Relaxed structures: GeH2ClI

Hydrostatic pressure was applied to GeH2ClI. The atoms and the lattice relaxed at each pressure.

GeH2ClI (Pna21), at 2 GPa, relaxed in HSE06+D3 (VASP):
{"group": "Pna2_1", "cell": {"a": 8.501, "b": 4.184, "c": 23.594}, "sites": [["Cl", "4a", 0.0113, 0.2669, 0.5909], ["Cl", "4a", 0.2309, 0.7708, 0.5007], ["Ge", "4a", 0.1132, 0.4851, 0.9392], ["Ge", "4a", 0.1441, 0.5182, 0.1524], ["H", "4a", 0.0204, 0.2163, 0.9126], ["H", "4a", 0.0292, 0.7519, 0.9698], ["H", "4a", 0.2263, 0.2479, 0.1222], ["H", "4a", 0.2385, 0.7855, 0.1788], ["I", "4a", 0.0244, 0.6985, 0.7313], ["I", "4a", 0.2192, 0.212, 0.3609]]}

GeH2ClI (Pna21), at 2 GPa, relaxed in rVV10 (our DFT code):
{"group": "Pna2_1", "cell": {"a": 8.359, "b": 4.118, "c": 23.607}, "sites": [["Cl", "4a", 0.0122, 0.255, 0.5886], ["Cl", "4a", 0.2312, 0.7591, 0.503], ["Ge", "4a", 0.1059, 0.4849, 0.9403], ["Ge", "4a", 0.1501, 0.5186, 0.1513], ["H", "4a", 0.013, 0.2055, 0.9131], ["H", "4a", 0.0224, 0.7599, 0.9721], ["H", "4a", 0.2315, 0.2398, 0.1199], ["H", "4a", 0.245, 0.7959, 0.1783], ["I", "4a", 0.0268, 0.7007, 0.7322], ["I", "4a", 0.218, 0.2161, 0.3601]]}

GeH2ClI (Pna21), at 2 GPa, relaxed in r2SCAN+D3(BJ) (our DFT code):
{"group": "Pna2_1", "cell": {"a": 8.352, "b": 4.122, "c": 23.64}, "sites": [["Cl", "4a", 0.0108, 0.2642, 0.5895], ["Cl", "4a", 0.2327, 0.7678, 0.502], ["Ge", "4a", 0.1076, 0.4869, 0.9404], ["Ge", "4a", 0.1484, 0.5164, 0.1512], ["H", "4a", 0.0151, 0.2122, 0.9139], ["H", "4a", 0.0235, 0.758, 0.9711], ["H", "4a", 0.2311, 0.2425, 0.1208], ["H", "4a", 0.2423, 0.7897, 0.1776], ["I", "4a", 0.0227, 0.7056, 0.7304], ["I", "4a", 0.2219, 0.2176, 0.3617]]}

GeH2ClI (Pna21), at 4 GPa, relaxed in HSE06+D3 (VASP):
{"group": "Pna2_1", "cell": {"a": 8.174, "b": 4.009, "c": 23.143}, "sites": [["Cl", "4a", 0.0102, 0.2614, 0.5897], ["Cl", "4a", 0.2347, 0.7646, 0.5019], ["Ge", "4a", 0.1018, 0.4866, 0.9393], ["Ge", "4a", 0.1528, 0.5163, 0.1523], ["H", "4a", 0.0099, 0.2032, 0.9115], ["H", "4a", 0.0158, 0.764, 0.9708], ["H", "4a", 0.2377, 0.2361, 0.1211], ["H", "4a", 0.2462, 0.7984, 0.1799], ["I", "4a", 0.0229, 0.7102, 0.7324], ["I", "4a", 0.2228, 0.2228, 0.3598]]}

GeH2ClI (Pna21), at 4 GPa, relaxed in rVV10 (our DFT code):
{"group": "Pna2_1", "cell": {"a": 8.129, "b": 3.99, "c": 23.267}, "sites": [["Cl", "4a", 0.0109, 0.2525, 0.5878], ["Cl", "4a", 0.2338, 0.7561, 0.5037], ["Ge", "4a", 0.0974, 0.487, 0.9403], ["Ge", "4a", 0.1573, 0.5159, 0.1512], ["H", "4a", 0.0061, 0.1963, 0.9121], ["H", "4a", 0.0126, 0.7696, 0.9729], ["H", "4a", 0.2403, 0.2298, 0.119], ["H", "4a", 0.2493, 0.3043, 0.6794], ["I", "4a", 0.025, 0.7085, 0.733], ["I", "4a", 0.221, 0.2235, 0.3592]]}

GeH2ClI (Pna21), at 4 GPa, relaxed in r2SCAN+D3(BJ) (our DFT code):
{"group": "Pna2_1", "cell": {"a": 8.095, "b": 3.984, "c": 23.217}, "sites": [["Cl", "4a", 0.0098, 0.2591, 0.5886], ["Cl", "4a", 0.2349, 0.7622, 0.503], ["Ge", "4a", 0.0995, 0.488, 0.9403], ["Ge", "4a", 0.1552, 0.5147, 0.1512], ["H", "4a", 0.0079, 0.2019, 0.9127], ["H", "4a", 0.014, 0.7677, 0.9719], ["H", "4a", 0.2394, 0.2323, 0.12], ["H", "4a", 0.2485, 0.7992, 0.1788], ["I", "4a", 0.0221, 0.7122, 0.7316], ["I", "4a", 0.2236, 0.2245, 0.3605]]}

GeH2ClI (Pna21), at 6 GPa, relaxed in HSE06+D3 (VASP):
{"group": "Pna2_1", "cell": {"a": 7.963, "b": 3.9, "c": 22.831}, "sites": [["Cl", "4a", 0.0097, 0.2578, 0.5888], ["Cl", "4a", 0.2362, 0.7608, 0.5027], ["Ge", "4a", 0.0951, 0.4881, 0.9394], ["Ge", "4a", 0.1586, 0.5145, 0.1521], ["H", "4a", 0.0045, 0.1945, 0.9107], ["H", "4a", 0.0081, 0.7728, 0.9717], ["H", "4a", 0.2443, 0.2271, 0.1202], ["H", "4a", 0.2493, 0.3063, 0.6808], ["I", "4a", 0.0224, 0.7176, 0.733], ["I", "4a", 0.2243, 0.2298, 0.3592]]}

GeH2ClI (Pna21), at 6 GPa, relaxed in rVV10 (our DFT code):
{"group": "Pna2_1", "cell": {"a": 7.966, "b": 3.901, "c": 23.004}, "sites": [["Cl", "4a", 0.0099, 0.2507, 0.5873], ["Cl", "4a", 0.2355, 0.7538, 0.5042], ["Ge", "4a", 0.0911, 0.4887, 0.9403], ["Ge", "4a", 0.1629, 0.5136, 0.1512], ["H", "4a", 0.0015, 0.1896, 0.9113], ["H", "4a", 0.0059, 0.7771, 0.9735], ["H", "4a", 0.2454, 0.3103, 0.6803], ["H", "4a", 0.2465, 0.222, 0.1183], ["I", "4a", 0.0237, 0.7146, 0.7336], ["I", "4a", 0.223, 0.2289, 0.3586]]}

GeH2ClI (Pna21), at 6 GPa, relaxed in r2SCAN+D3(BJ) (our DFT code):
{"group": "Pna2_1", "cell": {"a": 7.915, "b": 3.892, "c": 22.919}, "sites": [["Cl", "4a", 0.009, 0.256, 0.588], ["Cl", "4a", 0.2366, 0.7588, 0.5035], ["Ge", "4a", 0.0931, 0.4892, 0.9403], ["Ge", "4a", 0.1607, 0.5132, 0.1512], ["H", "4a", 0.0029, 0.1944, 0.9118], ["H", "4a", 0.0072, 0.7751, 0.9726], ["H", "4a", 0.2455, 0.2246, 0.1193], ["H", "4a", 0.2473, 0.3059, 0.6797], ["I", "4a", 0.0214, 0.7173, 0.7324], ["I", "4a", 0.2251, 0.2295, 0.3598]]}

GeH2ClI (Pna21), at 8 GPa, relaxed in HSE06+D3 (VASP):
{"group": "Pna2_1", "cell": {"a": 7.804, "b": 3.82, "c": 22.589}, "sites": [["Cl", "4a", 0.0095, 0.2554, 0.5883], ["Cl", "4a", 0.2372, 0.7579, 0.5033], ["Ge", "4a", 0.0898, 0.4896, 0.9396], ["Ge", "4a", 0.163, 0.5124, 0.152], ["H", "4a", 0.0009, 0.1878, 0.91], ["H", "4a", 0.0029, 0.7805, 0.9724], ["H", "4a", 0.2465, 0.3121, 0.6815], ["H", "4a", 0.2488, 0.219, 0.1194], ["I", "4a", 0.0223, 0.7234, 0.7334], ["I", "4a", 0.2252, 0.2349, 0.3587]]}

GeH2ClI (Pna21), at 8 GPa, relaxed in rVV10 (our DFT code):
{"group": "Pna2_1", "cell": {"a": 7.833, "b": 3.833, "c": 22.797}, "sites": [["Cl", "4a", 0.0093, 0.2496, 0.5869], ["Cl", "4a", 0.2369, 0.7523, 0.5046], ["Ge", "4a", 0.0858, 0.4902, 0.9403], ["Ge", "4a", 0.1675, 0.5118, 0.1512], ["H", "4a", 0.0006, 0.7835, 0.9741], ["H", "4a", 0.0018, 0.816, 0.4105], ["H", "4a", 0.2427, 0.3153, 0.681], ["H", "4a", 0.2488, 0.7154, 0.6177], ["I", "4a", 0.0227, 0.7189, 0.734], ["I", "4a", 0.2246, 0.233, 0.3581]]}

GeH2ClI (Pna21), at 8 GPa, relaxed in r2SCAN+D3(BJ) (our DFT code):
{"group": "Pna2_1", "cell": {"a": 7.772, "b": 3.821, "c": 22.686}, "sites": [["Cl", "4a", 0.0085, 0.2539, 0.5876], ["Cl", "4a", 0.2378, 0.7564, 0.504], ["Ge", "4a", 0.0879, 0.4902, 0.9403], ["Ge", "4a", 0.1653, 0.5118, 0.1512], ["H", "4a", 0.0007, 0.8117, 0.4111], ["H", "4a", 0.002, 0.7814, 0.9731], ["H", "4a", 0.2442, 0.3115, 0.6805], ["H", "4a", 0.25, 0.7181, 0.6187], ["I", "4a", 0.021, 0.721, 0.7329], ["I", "4a", 0.2261, 0.2333, 0.3592]]}
